Relaxed structures: RuCo2GeSi2

In RuCo2GeSi2, a fraction x of the Ge atoms was replaced by Pt. Every composition used one cell of 12 atoms with 2 of these sites, and the atoms and the lattice relaxed.

RuCo2GeSi2 (P4mm), spin-polarized, relaxed in PBEsol (VASP):
{"group": "P4mm", "cell": {"a": 2.865, "c": 8.456}, "sites": [["Co", "1a", 0, 0, 0.6872], ["Co", "1a", 0, 0, 0.9939], ["Ge", "1b", 0.5, 0.5, 0.5123], ["Ru", "1a", 0, 0, 0.3172], ["Si", "1b", 0.5, 0.5, 0.1498], ["Si", "1b", 0.5, 0.5, 0.8398]]}

RuCo2PtSi2 (P4mm), spin-polarized, relaxed in PBEsol (VASP):
{"group": "P4mm", "cell": {"a": 2.782, "c": 9.121}, "sites": [["Co", "1b", 0.5, 0.5, 0.711], ["Co", "1b", 0.5, 0.5, 0.995], ["Pt", "1a", 0, 0, 0.512], ["Ru", "1b", 0.5, 0.5, 0.2966], ["Si", "1a", 0, 0, 0.1436], ["Si", "1a", 0, 0, 0.8416]]}
